Relaxed structures: AlPSe3

In AlPSe3, one P atom in 6 was replaced by Si, As or Sn. All runs used one cell of 30 atoms, in which the atoms and the lattice relaxed.

AlPSe3 (C2/m), relaxed in r2SCAN+D3(BJ):
{"group": "C2/m", "cell": {"a": 17.025, "b": 3.46, "c": 10.042, "beta": 119.91}, "sites": [["Al", "4i", 0.1632, 0, 0.4111], ["P", "4i", 0.0502, 0.5, 0.7519], ["Se", "4i", 0.0719, 0.5, 0.2082], ["Se", "4i", 0.1362, 0, 0.9159], ["Se", "4i", 0.2011, 0.5, 0.6109]]}

Si substituting for P in AlPSe3 (C2/m), 1 in 6, relaxed in r2SCAN+D3(BJ):
30
Lattice="-5.3729 0 7.9238 8.6476 -5.214 0.8118 8.6476 5.214 0.8118" pbc="T T T"
Se 5.9 -1.801 1.332
Se 5.9 1.801 1.332
Se 14.636 0 2.104
Se 8.797 -3.478 2.607
Se 8.8 0 2.64
Se 8.797 3.478 2.607
P 6.49 -3.501 2.766
Si 6.452 0 2.764
P 6.49 3.501 2.766
Se 3.039 0 3.432
Al 0.613 0 3.569
Se 11.712 -1.739 4.268
Se 11.712 1.739 4.268
Al 9.276 -1.733 4.38
Al 9.276 1.733 4.38
Al 2.654 -1.742 5.157
Al 2.654 1.742 5.157
Se 0.231 -1.741 5.295
Se 0.231 1.741 5.295
Al 11.31 0 5.985
Se 8.896 0 6.123
P 5.439 0 6.75
P 5.426 -3.47 6.766
P 5.426 3.47 6.766
Se 3.148 0 6.933
Se 3.136 -3.474 6.958
Se 3.136 3.474 6.958
Se -2.662 0 7.406
Se 5.962 -1.725 8.223
Se 5.962 1.725 8.223

Si substituting for P in AlPSe3 (C2/m), 1 in 6, relaxed in rVV10:
30
Lattice="-5.3534 0 7.7884 8.7615 -5.3151 0.8964 8.7615 5.3151 0.8964" pbc="T T T"
Se 5.978 -1.83 1.308
Se 5.978 1.83 1.308
Se 14.805 0 2.181
Se 8.886 -3.549 2.677
Se 8.878 0 2.711
Se 8.886 3.549 2.677
P 6.522 -3.559 2.794
Si 6.46 0 2.837
P 6.522 3.559 2.794
Se 3.093 0 3.342
Al 0.629 0 3.563
Se 11.879 -1.774 4.259
Se 11.879 1.774 4.259
Al 9.407 -1.762 4.449
Al 9.407 1.762 4.449
Al 2.771 -1.778 5.109
Al 2.771 1.778 5.109
Se 0.314 -1.779 5.328
Se 0.314 1.779 5.328
Al 11.542 0 6.016
Se 9.093 0 6.244
P 5.646 -3.535 6.773
P 5.644 0 6.761
P 5.646 3.535 6.773
Se 3.302 -3.545 6.914
Se 3.3 0 6.896
Se 3.302 3.545 6.914
Se -2.579 0 7.375
Se 6.135 -1.758 8.285
Se 6.135 1.758 8.285

As substituting for P in AlPSe3 (C2/m), 1 in 6, relaxed in r2SCAN+D3(BJ):
30
Lattice="-5.5606 0 8.3705 8.5053 -5.205 0.5559 8.5053 5.205 0.5559" pbc="T T T"
Se 5.697 -1.808 1.071
Se 5.697 1.808 1.071
Se 14.253 0 1.647
Se 8.589 -3.468 2.373
Se 8.592 0 2.409
Se 8.589 3.468 2.373
P 6.286 -3.485 2.552
As 6.169 0 2.64
P 6.286 3.485 2.552
Al 0.487 0 3.61
Se 2.916 0 3.603
Al 9.015 -1.731 4.178
Se 11.443 -1.738 4.167
Al 9.015 1.731 4.178
Se 11.443 1.738 4.167
Se 0.023 -1.735 5.324
Al 2.449 -1.738 5.317
Se 0.023 1.735 5.324
Al 2.449 1.738 5.317
Se 8.546 0 5.906
Al 10.968 0 5.871
P 5.174 -3.469 6.905
P 5.163 0 6.899
P 5.174 3.469 6.905
Se 2.879 -3.471 7.115
Se 2.867 0 7.11
Se 2.879 3.471 7.115
Se -2.776 0 7.812
Se 5.728 -1.728 8.361
Se 5.728 1.728 8.361

As substituting for P in AlPSe3 (C2/m), 1 in 6, relaxed in rVV10:
30
Lattice="-5.5485 0 8.3615 8.5257 -5.3087 0.5811 8.5257 5.3087 0.5811" pbc="T T T"
Se 5.658 -1.85 0.98
Se 5.658 1.85 0.98
Se 14.245 0 1.58
Se 8.587 -3.536 2.379
Se 8.603 0 2.416
Se 8.587 3.536 2.379
P 6.228 -3.557 2.51
P 6.228 3.557 2.51
As 6.111 0 2.599
Al 0.468 0 3.608
Se 2.94 0 3.588
Al 9.022 -1.763 4.202
Se 11.491 -1.773 4.177
Al 9.022 1.763 4.202
Se 11.491 1.773 4.177
Al 2.494 -1.774 5.34
Al 2.494 1.774 5.34
Se 0.028 -1.77 5.36
Se 0.028 1.77 5.36
Al 11.035 0 5.918
Se 8.574 0 5.97
P 5.284 -3.539 6.984
P 5.267 0 6.973
P 5.284 3.539 6.984
Se 2.934 -3.541 7.156
Se 2.916 0 7.151
Se 2.934 3.541 7.156
Se -2.706 0 7.915
Se 5.821 -1.76 8.481
Se 5.821 1.76 8.481

Sn substituting for P in AlPSe3 (C2/m), 1 in 6, relaxed in r2SCAN+D3(BJ):
30
Lattice="-5.3673 0 7.8306 8.7539 -5.2538 0.8876 8.7539 5.2538 0.8876" pbc="T T T"
Se 6.011 -1.941 1.321
Se 6.011 1.941 1.321
Se 14.898 0 2.233
Se 8.964 -3.503 2.664
Se 9.004 0 2.744
Se 8.964 3.503 2.664
P 6.639 -3.539 2.773
P 6.639 3.539 2.773
Sn 6.33 0 3.118
Se 3.063 0 3.416
Al 0.637 0 3.534
Se 11.922 -1.76 4.362
Al 9.476 -1.724 4.428
Al 9.476 1.724 4.428
Se 11.922 1.76 4.362
Al 2.707 -1.761 5.153
Al 2.707 1.761 5.153
Se 0.288 -1.762 5.26
Se 0.288 1.762 5.26
Al 11.498 0 6.059
Se 9.098 0 6.218
P 5.496 -3.487 6.747
P 5.496 3.487 6.747
P 5.506 0 6.782
Se 3.214 0 6.922
Se 3.215 -3.503 6.961
Se 3.215 3.503 6.961
Se -2.668 0 7.282
Se 6.046 -1.747 8.219
Se 6.046 1.747 8.219

Sn substituting for P in AlPSe3 (C2/m), 1 in 6, relaxed in rVV10:
30
Lattice="-5.3756 0 7.7675 8.8365 -5.3538 0.9277 8.8365 5.3538 0.9277" pbc="T T T"
Se 6.035 -1.983 1.245
Se 6.035 1.983 1.245
Se 14.983 0 2.233
Se 8.999 -3.572 2.695
Se 8.999 3.572 2.695
P 6.618 -3.595 2.766
Se 9.083 0 2.759
P 6.618 3.595 2.766
Sn 6.33 0 3.107
Se 3.079 0 3.347
Al 0.619 0 3.538
Se 12.043 -1.799 4.342
Se 12.043 1.799 4.342
Al 9.557 -1.754 4.458
Al 9.557 1.754 4.458
Al 2.785 -1.791 5.135
Al 2.785 1.791 5.135
Se 0.328 -1.799 5.3
Se 0.328 1.799 5.3
Al 11.659 0 6.077
Se 9.218 0 6.289
P 5.668 -3.554 6.78
P 5.674 0 6.81
P 5.668 3.554 6.78
Se 3.324 0 6.912
Se 3.329 -3.572 6.952
Se 3.329 3.572 6.952
Se -2.601 0 7.324
Se 6.184 -1.782 8.302
Se 6.184 1.782 8.302
